Relaxed structures: Mg2SiO4

In Mg2SiO4, one Si atom in 6 was replaced by Be, Mo or Pd. All runs used one cell of 42 atoms, in which the atoms and the lattice relaxed.

Be substituting for Si in Mg2SiO4 (P-3m1), 1 in 6, spin-polarized, relaxed in r2SCAN:
{"group": "R3", "cell": {"a": 10.239, "c": 14.365}, "sites": [["Be", "3a", 0, 0, 0.0154], ["Mg", "9b", 0.0016, 0.1642, 0.8352], ["Mg", "9b", 0.0018, 0.6675, 0.3319], ["Mg", "9b", 0.1642, 0.0011, 0.1673], ["Mg", "9b", 0.166, 0.4988, 0.1672], ["O", "3a", 0, 0, 0.2466], ["O", "3a", 0, 0, 0.5777], ["O", "3a", 0, 0, 0.9082], ["O", "9b", 0.0005, 0.8578, 0.0736], ["O", "9b", 0.0009, 0.8549, 0.4086], ["O", "9b", 0.0015, 0.4781, 0.9261], ["O", "9b", 0.0031, 0.3355, 0.7558], ["O", "9b", 0.1453, 0.3336, 0.5927], ["O", "9b", 0.1466, 0.1454, 0.7392], ["O", "9b", 0.1475, 0.3344, 0.9268], ["Si", "3a", 0, 0, 0.3589], ["Si", "3a", 0, 0, 0.6902], ["Si", "9b", 0.0007, 0.3321, 0.9765]]}

Be substituting for Si in Mg2SiO4 (P-3m1), 1 in 6, spin-polarized, relaxed in PBEsol:
{"group": "R3", "cell": {"a": 10.253, "c": 14.397}, "sites": [["Be", "3a", 0, 0, 0.0164], ["Mg", "9b", 0.0006, 0.6672, 0.666], ["Mg", "9b", 0.0015, 0.1646, 0.8352], ["Mg", "9b", 0.1637, 0.0007, 0.166], ["Mg", "9b", 0.1662, 0.4988, 0.1671], ["O", "3a", 0, 0, 0.2458], ["O", "3a", 0, 0, 0.5772], ["O", "3a", 0, 0, 0.9085], ["O", "9b", 0.0004, 0.8572, 0.0733], ["O", "9b", 0.0009, 0.8544, 0.4084], ["O", "9b", 0.0014, 0.4789, 0.926], ["O", "9b", 0.002, 0.3344, 0.7564], ["O", "9b", 0.1455, 0.3334, 0.593], ["O", "9b", 0.147, 0.1459, 0.7394], ["O", "9b", 0.1478, 0.3345, 0.9268], ["Si", "3a", 0, 0, 0.3583], ["Si", "3a", 0, 0, 0.69], ["Si", "9b", 0.0005, 0.3347, 0.6435]]}

Be substituting for Si in Mg2SiO4 (P-3m1), 1 in 6, spin-polarized, relaxed in r2SCAN+D3(BJ):
{"group": "R3", "cell": {"a": 10.184, "c": 14.328}, "sites": [["Be", "3a", 0, 0, 0.3489], ["Mg", "9b", 0.0014, 0.6672, 0.6652], ["Mg", "9b", 0.0016, 0.1643, 0.1685], ["Mg", "9b", 0.1641, 0.0011, 0.5006], ["Mg", "9b", 0.1659, 0.4988, 0.5006], ["O", "3a", 0, 0, 0.2417], ["O", "3a", 0, 0, 0.5797], ["O", "3a", 0, 0, 0.9109], ["O", "9b", 0.0004, 0.854, 0.742], ["O", "9b", 0.0005, 0.8572, 0.4069], ["O", "9b", 0.0015, 0.4787, 0.2594], ["O", "9b", 0.0032, 0.3356, 0.0893], ["O", "9b", 0.1459, 0.3337, 0.926], ["O", "9b", 0.1471, 0.1461, 0.0727], ["O", "9b", 0.1481, 0.3344, 0.26], ["Si", "3a", 0, 0, 0.0236], ["Si", "3a", 0, 0, 0.6922], ["Si", "9b", 0.0007, 0.3321, 0.3099]]}

Be substituting for Si in Mg2SiO4 (P-3m1), 1 in 6, spin-polarized, relaxed in HSE06 (doubtful: the run may have ended in a false, metastable or unconverged electronic or spin state):
{"group": "R3", "cell": {"a": 10.257, "c": 14.365}, "sites": [["Be", "3a", 0, 0, 0.3473], ["Mg", "9b", 0.002, 0.1634, 0.1691], ["Mg", "9b", 0.0045, 0.6691, 0.6645], ["Mg", "9b", 0.1648, 0.0017, 0.5025], ["Mg", "9b", 0.1659, 0.4986, 0.5007], ["O", "3a", 0, 0, 0.2409], ["O", "3a", 0, 0, 0.5802], ["O", "3a", 0, 0, 0.911], ["O", "9b", 0.0001, 0.4779, 0.5924], ["O", "9b", 0.0004, 0.858, 0.4062], ["O", "9b", 0.0013, 0.8555, 0.742], ["O", "9b", 0.0019, 0.4779, 0.2597], ["O", "9b", 0.0051, 0.3375, 0.089], ["O", "9b", 0.1466, 0.1449, 0.0721], ["O", "9b", 0.1476, 0.3351, 0.2603], ["Si", "3a", 0, 0, 0.0236], ["Si", "3a", 0, 0, 0.6927], ["Si", "9b", 0.0006, 0.3316, 0.3097]]}

Mo substituting for Si in Mg2SiO4 (P-3m1), 1 in 6, spin-polarized, relaxed in r2SCAN:
{"group": "R3", "cell": {"a": 10.296, "c": 14.582}, "sites": [["Mg", "9b", 0.0009, 0.6642, 0.0028], ["Mg", "9b", 0.003, 0.1709, 0.8253], ["Mg", "9b", 0.1657, 0.4977, 0.1669], ["Mg", "9b", 0.1663, 0.001, 0.1714], ["Mo", "3a", 0, 0, 0.0147], ["O", "3a", 0, 0, 0.2499], ["O", "3a", 0, 0, 0.5754], ["O", "3a", 0, 0, 0.8881], ["O", "9b", 0.0001, 0.4724, 0.927], ["O", "9b", 0.0007, 0.3303, 0.0873], ["O", "9b", 0.0017, 0.8558, 0.4092], ["O", "9b", 0.0072, 0.485, 0.5946], ["O", "9b", 0.146, 0.145, 0.734], ["O", "9b", 0.1505, 0.3409, 0.5919], ["O", "9b", 0.1573, 0.157, 0.0886], ["Si", "3a", 0, 0, 0.3604], ["Si", "3a", 0, 0, 0.6863], ["Si", "9b", 0.0058, 0.3388, 0.6426]]}

Mo substituting for Si in Mg2SiO4 (P-3m1), 1 in 6, spin-polarized, relaxed in PBEsol:
{"group": "R3", "cell": {"a": 10.306, "c": 14.613}, "sites": [["Mg", "9b", 0.0009, 0.6645, 0.0026], ["Mg", "9b", 0.003, 0.171, 0.8255], ["Mg", "9b", 0.1658, 0.4976, 0.167], ["Mg", "9b", 0.1661, 0.0008, 0.1712], ["Mo", "3a", 0, 0, 0.0143], ["O", "3a", 0, 0, 0.2493], ["O", "3a", 0, 0, 0.575], ["O", "3a", 0, 0, 0.8885], ["O", "9b", 0, 0.4729, 0.9272], ["O", "9b", 0.001, 0.3303, 0.0879], ["O", "9b", 0.0016, 0.8552, 0.4092], ["O", "9b", 0.0071, 0.4855, 0.5944], ["O", "9b", 0.1465, 0.1456, 0.7343], ["O", "9b", 0.1511, 0.3407, 0.5919], ["O", "9b", 0.1568, 0.1564, 0.0882], ["Si", "3a", 0, 0, 0.3602], ["Si", "3a", 0, 0, 0.6862], ["Si", "9b", 0.006, 0.3391, 0.6429]]}

Mo substituting for Si in Mg2SiO4 (P-3m1), 1 in 6, spin-polarized, relaxed in r2SCAN+D3(BJ):
{"group": "R3", "cell": {"a": 10.238, "c": 14.545}, "sites": [["Mg", "9b", 0.0009, 0.6642, 0.0027], ["Mg", "9b", 0.0031, 0.171, 0.8253], ["Mg", "9b", 0.1658, 0.4977, 0.1669], ["Mg", "9b", 0.1663, 0.001, 0.1714], ["Mo", "3a", 0, 0, 0.0145], ["O", "3a", 0, 0, 0.2497], ["O", "3a", 0, 0, 0.5752], ["O", "3a", 0, 0, 0.8878], ["O", "9b", 0, 0.473, 0.9271], ["O", "9b", 0.0009, 0.3303, 0.0875], ["O", "9b", 0.0017, 0.8552, 0.4093], ["O", "9b", 0.0072, 0.4855, 0.5945], ["O", "9b", 0.1466, 0.1456, 0.7341], ["O", "9b", 0.1512, 0.3408, 0.5919], ["O", "9b", 0.158, 0.1577, 0.0887], ["Si", "3a", 0, 0, 0.3604], ["Si", "3a", 0, 0, 0.6862], ["Si", "9b", 0.0058, 0.3388, 0.6427]]}

Mo substituting for Si in Mg2SiO4 (P-3m1), 1 in 6, spin-polarized, relaxed in HSE06:
{"group": "R3", "cell": {"a": 10.31, "c": 14.574}, "sites": [["Mg", "9b", 0.0009, 0.6643, 0.0032], ["Mg", "9b", 0.003, 0.1708, 0.8253], ["Mg", "9b", 0.1657, 0.4976, 0.1669], ["Mg", "9b", 0.1662, 0.001, 0.1714], ["Mo", "3a", 0, 0, 0.0146], ["O", "3a", 0, 0, 0.25], ["O", "3a", 0, 0, 0.5754], ["O", "3a", 0, 0, 0.8885], ["O", "9b", 0.0001, 0.472, 0.9269], ["O", "9b", 0.0005, 0.3304, 0.0872], ["O", "9b", 0.0017, 0.8562, 0.4093], ["O", "9b", 0.0071, 0.4846, 0.5947], ["O", "9b", 0.1456, 0.1447, 0.734], ["O", "9b", 0.15, 0.3409, 0.5919], ["O", "9b", 0.1561, 0.1557, 0.0882], ["Si", "3a", 0, 0, 0.3606], ["Si", "3a", 0, 0, 0.6863], ["Si", "9b", 0.0057, 0.3388, 0.6425]]}

Pd substituting for Si in Mg2SiO4 (P-3m1), 1 in 6, relaxed in r2SCAN:
42
Lattice="-2.9536 5.2047 4.837 -2.8753 -5.1165 4.7918 6.0187 -0.0237 4.9298" pbc="T T T"
Mg 2.964 -0.026 2.476
O 1.725 0.969 3.862
O -0.475 -1.842 4.04
O -1.802 0.58 4.011
Pd -2.335 -1.31 4.925
Si 3.063 -1.775 5.145
Mg 0.184 0.093 5.095
Si 0.071 3.492 5.231
O 1.765 -1.019 5.827
O 4.36 -1.013 5.837
O -2.729 -3.047 5.898
O 0.119 1.995 5.945
O -1.227 4.2 5.973
O -2.964 1.824 6.097
O 0.009 -3.454 6.162
O 3.117 1.691 6.171
O -1.234 -0.675 6.445
Mg 1.524 -2.612 7.186
Mg 2.998 -0.054 7.218
Mg -1.385 2.551 7.184
Mg -1.374 -2.471 7.343
Mg -2.852 0.088 7.323
Mg 1.616 2.609 7.287
O 2.953 -1.783 8.115
O -2.888 -1.671 8.417
O 0.078 3.446 8.363
O 1.421 -4.204 8.576
O -4.292 0.971 8.58
O 1.728 0.985 8.593
O -1.789 1.282 8.615
O 3.2 3.046 8.583
O 0.151 -1.93 8.67
Si 0.18 -3.426 9.333
Si 3.022 1.633 9.406
Si -3.117 1.804 9.395
Mg 3.073 -5.046 9.702
Mg 0.265 -0.035 9.719
O -1.501 -0.881 10.728
O 0.101 1.93 10.67
O 1.989 -0.759 10.809
Mg 1.739 -2.381 11.926
Mg 1.49 2.517 12.074

Pd substituting for Si in Mg2SiO4 (P-3m1), 1 in 6, relaxed in PBEsol:
42
Lattice="-2.9581 5.214 4.8485 -2.8794 -5.1247 4.8023 6.0307 -0.0236 4.9429" pbc="T T T"
Mg 2.971 -0.028 2.483
O 1.721 0.964 3.87
O -1.809 0.557 4.034
O -0.491 -1.834 4.06
Pd -2.333 -1.306 4.934
Mg 0.186 0.092 5.109
Si 3.075 -1.779 5.155
Si 0.077 3.502 5.238
O 1.769 -1.021 5.842
O -2.728 -3.048 5.901
O 4.378 -1.01 5.851
O 0.127 1.997 5.956
O -1.227 4.212 5.986
O -2.968 1.832 6.12
O 0.01 -3.46 6.187
O 3.125 1.691 6.192
O -1.235 -0.674 6.457
Mg 1.529 -2.615 7.205
Mg 3.004 -0.056 7.238
Mg -1.38 2.553 7.195
Mg -2.857 0.092 7.338
Mg 1.625 2.613 7.304
Mg -1.377 -2.474 7.356
O 2.959 -1.786 8.142
O -2.894 -1.673 8.427
O 0.083 3.45 8.375
O 1.426 -4.213 8.597
O -4.306 0.97 8.597
O 1.723 0.981 8.611
O -1.795 1.294 8.638
O 3.216 3.038 8.6
O 0.148 -1.93 8.691
Si 0.176 -3.434 9.356
Si 3.023 1.627 9.435
Si -3.133 1.81 9.424
Mg 3.076 -5.026 9.738
Mg 0.274 -0.042 9.747
O 0.108 1.929 10.697
O -1.491 -0.877 10.75
O 2.002 -0.752 10.825
Mg 1.746 -2.379 11.944
Mg 1.495 2.523 12.106

Pd substituting for Si in Mg2SiO4 (P-3m1), 1 in 6, relaxed in r2SCAN+D3(BJ):
42
Lattice="-2.918 5.1726 4.8248 -2.8653 -5.0942 4.7746 5.9732 -0.0066 4.9155" pbc="T T T"
Mg 2.94 -0.014 2.472
O 1.71 0.972 3.852
O -0.444 -1.84 4.004
O -1.77 0.584 3.99
Pd -2.314 -1.31 4.907
Si 3.034 -1.752 5.134
Mg 0.18 0.104 5.071
Si 0.064 3.478 5.217
O 1.743 -0.994 5.817
O 4.332 -0.997 5.826
O -2.713 -3.041 5.876
O 0.111 1.989 5.935
O -1.234 4.192 5.954
O 0.008 -3.435 6.143
O -2.93 1.808 6.083
O 3.098 1.697 6.159
O -1.213 -0.679 6.422
Mg 1.503 -2.586 7.166
Mg 2.979 -0.038 7.2
Mg -1.384 2.553 7.182
Mg -1.372 -2.465 7.32
Mg -2.822 0.079 7.294
Mg 1.604 2.607 7.265
O 2.924 -1.762 8.093
O 0.076 3.437 8.342
O -2.88 -1.668 8.388
O 1.411 -4.182 8.55
O -4.244 0.952 8.549
O 0.14 -1.908 8.643
O 1.715 0.996 8.565
O -1.737 1.241 8.598
O 3.175 3.064 8.568
Si 0.176 -3.402 9.306
Si 3.005 1.643 9.38
Si -3.069 1.779 9.365
Mg 3.06 -5.052 9.669
Mg 0.227 -0.008 9.668
O 0.103 1.922 10.643
O -1.501 -0.871 10.697
O 1.969 -0.741 10.769
Mg 1.717 -2.358 11.889
Mg 1.486 2.503 12.044

Pd substituting for Si in Mg2SiO4 (P-3m1), 1 in 6, relaxed in HSE06:
42
Lattice="-2.9933 5.2395 4.8301 -2.8488 -5.1142 4.7855 6.0549 -0.0625 4.937" pbc="T T T"
Mg 2.987 -0.052 2.474
O 1.727 0.949 3.858
O -1.842 0.559 4.028
O -0.51 -1.832 4.071
Si -0.172 -3.392 4.56
Pd -2.334 -1.291 4.922
Si 3.109 -1.801 5.143
Mg 0.208 0.078 5.109
Si 0.095 3.495 5.232
O 1.803 -1.048 5.818
O 4.398 -1.022 5.834
O -2.718 -3.018 5.882
O 0.146 1.991 5.934
O -1.19 4.191 5.985
O -2.991 1.852 6.086
O 0.026 -3.462 6.162
O 3.132 1.664 6.162
O -1.25 -0.662 6.432
Mg 1.566 -2.633 7.177
Mg 3.016 -0.083 7.221
Mg -1.369 2.545 7.154
Mg -1.353 -2.462 7.334
Mg -2.868 0.113 7.327
Mg 1.633 2.594 7.292
O 2.994 -1.812 8.125
O -2.861 -1.658 8.413
O 0.097 3.449 8.356
O 1.445 -4.209 8.568
O -4.337 1.009 8.579
O 1.735 0.952 8.596
O -1.847 1.344 8.597
O 3.227 2.981 8.561
O 0.177 -1.945 8.661
Si 0.198 -3.439 9.322
Si 3.033 1.596 9.406
Mg 3.061 -4.941 9.709
Mg 0.329 -0.076 9.746
O -1.446 -0.881 10.715
O 0.115 1.944 10.665
O 2.043 -0.784 10.803
Mg 1.786 -2.398 11.923
Mg 1.503 2.535 12.066
